Magnetic moments of Eu6Ru12PdZn4 (Im-3m)

The starting structure is that of Nd6Pd13Zn4 (Im-3m), with Nd replaced by Eu, and the Pd on one of its sites replaced by Ru.

VASP relaxed the atoms and the lattice in PBE+U, with PBE PAW potentials (Zn, Ru_pv, Pd, Eu), a 520 eV cutoff, Gaussian smearing of 0.1 eV, U = 6 eV on Eu f and 4×4×4 k-points along the computed cell's own vectors. The spins are collinear and spin–orbit coupling is left out, so no moment has an orbital part. An atom's moment is the part within a sphere round it, so the atoms' moments needn't add up to the cell's. In a test, a search of spin orders like the one below ended with antiparallel spins for three in four known antiferromagnets, and with parallel ones for seven in eight ferromagnets.

Computing times, on virtual CPUs of a shared Intel Xeon server
Method | k-points | Work | Runs | Total CPU time
PBE+U (VASP) | 4×4×4 | 1 cell of 23 atoms, relaxed | 5 | 53 h
A total includes any relaxation, mostly from another method's geometry, and further runs for band edges, spin states, other properties or references, whose cells and meshes can differ.

The PBE+U formation energy is against the pure elements, each relaxed by the same method, and has no fitted corrections. In a test on known compounds, such values lay typically 0.05 eV per atom from measured enthalpies, and over 0.18 in one case of ten.

The crystal is cubic (Im-3m). Its 23-atom cell in fractional coordinates:
a, b, c = 8.253, 8.253, 8.253 Å; α, β, γ = 109.47°, 109.47°, 109.47°
Zn 0 0 0.5
Zn 0 0.5 0
Zn 0.5 0 0
Zn 0.5 0.5 0.5
Ru 0.3391 0.3391 0.6783
Ru 0.6609 0 0.3391
Ru 0 0.6609 0.3391
Ru 0.6609 0.3391 0
Ru 0.3391 0.6783 0.3391
Ru 0 0.3391 0.6609
Ru 0.3391 0.6609 0
Ru 0.3391 0 0.6609
Ru 0.6783 0.3391 0.3391
Ru 0.6609 0.6609 0.3217
Ru 0.6609 0.3217 0.6609
Ru 0.3217 0.6609 0.6609
Pd 0 0 0
Eu 0.7106 0.7106 0
Eu 0.2894 0 0.2894
Eu 0 0.2894 0.2894
Eu 0.2894 0.2894 0
Eu 0.7106 0 0.7106
Eu 0 0.7106 0.7106

Spin moments in μB, in the same order of atoms:
PBE+U: 0.01 0.01 0.01 0.01 −0.59 −0.59 −0.59 −0.59 −0.59 −0.59 −0.59 −0.59 −0.59 −0.59 −0.59 −0.59 −0.04 6.66 6.66 6.66 6.66 6.66 6.66

Property | Method and value
Net spin moment of the 23-atom cell | PBE+U gives 35.12 μB
Formation energy | PBE+U gives 0.244 eV/atom
Volume | PBE+U gives 18.82 Å³ per atom

In PBE+U the state given has antiparallel spins that don't cancel, and no gap or one of under 0.1 eV. Its spins started with sizes of 7 μB on Eu. The crystal was first relaxed from a start with parallel spins, and two other patterns of signs were then tried at that geometry. The first state is the one given. The nearest other had antiparallel spins that don't cancel, with a net moment of 21.65 μB for this cell, and lay 12 meV per atom of Eu above it. An order that wasn't tried may lie lower. The relaxation kept the symmetry of the atoms and their starting spins. Any distortions of under 0.02 Å were then averaged out.

As the formation energy is positive, the crystal is unstable against its elements in this method.